Relaxed structures: CdS

The amount of As in strained CdS was varied, by putting it in place of one S atom in cells of 36, 16 and 8 atoms. In each cell the atoms and the lattice normal to the strained plane relaxed.

As substituting for S in CdS (P63mc), under -0.8% of biaxial strain in the (0001) plane, 5.56% As, spin-polarized, relaxed in PBE (VASP):
{"group": "R3m", "cell": {"a": 12.5, "c": 20.812}, "sites": [["As", "3a", 0, 0, 0.8454], ["Cd", "3a", 0, 0, 0.0568], ["Cd", "3a", 0, 0, 0.3882], ["Cd", "3a", 0, 0, 0.7208], ["Cd", "9b", 0.221, 0.442, 0.5601], ["Cd", "9b", 0.2221, 0.4441, 0.8896], ["Cd", "9b", 0.2222, 0.1111, 0.5548], ["Cd", "18c", 0.0024, 0.3334, 0.3899], ["S", "3a", 0, 0, 0.1809], ["S", "3a", 0, 0, 0.5122], ["S", "9b", 0.2214, 0.4427, 0.6833], ["S", "9b", 0.2217, 0.4433, 0.3444], ["S", "9b", 0.2219, 0.4439, 0.0135], ["S", "18c", 0.0005, 0.3335, 0.5136]]}

As substituting for S in CdS (P63mc), under -0.8% of biaxial strain in the (0001) plane, 12.5% As, relaxed in PBE (VASP):
16
Lattice="2.0806 -3.6101 -7.0018 -2.0861 3.6069 -7.0018 4.1667 7.217 0.0033" pbc="T T T"
S 2.096 6.022 -11.461
S -0.02 2.393 -11.393
Cd 2.061 1.19 -10.495
Cd 4.142 4.842 -10.466
S 2.069 1.195 -7.896
As 0.02 4.823 -7.938
S 4.144 4.831 -7.88
S 2.089 8.391 -7.88
Cd 2.065 -1.206 -6.951
Cd -0.011 2.391 -6.951
Cd 4.169 2.407 -7.038
Cd 2.094 6.02 -6.859
S -0.018 2.396 -4.391
S 2.098 6.023 -4.297
Cd 2.103 1.214 -3.532
Cd 4.184 4.776 -3.464

As substituting for S in CdS (P63mc), under -0.8% of biaxial strain in the (0001) plane, 25% As, spin-polarized, relaxed in PBE (VASP):
8
Lattice="-2.0834 3.6085 0 4.1667 0 0 0 0 -14.2625" pbc="T T T"
Cd 0 2.406 -14.041
S 0 2.406 -11.49
Cd 2.083 1.203 -10.592
S 2.083 1.203 -8.039
Cd 0 2.406 -7.144
S 0 2.406 -4.592
Cd 2.083 1.203 -3.666
As 2.083 1.203 -0.995
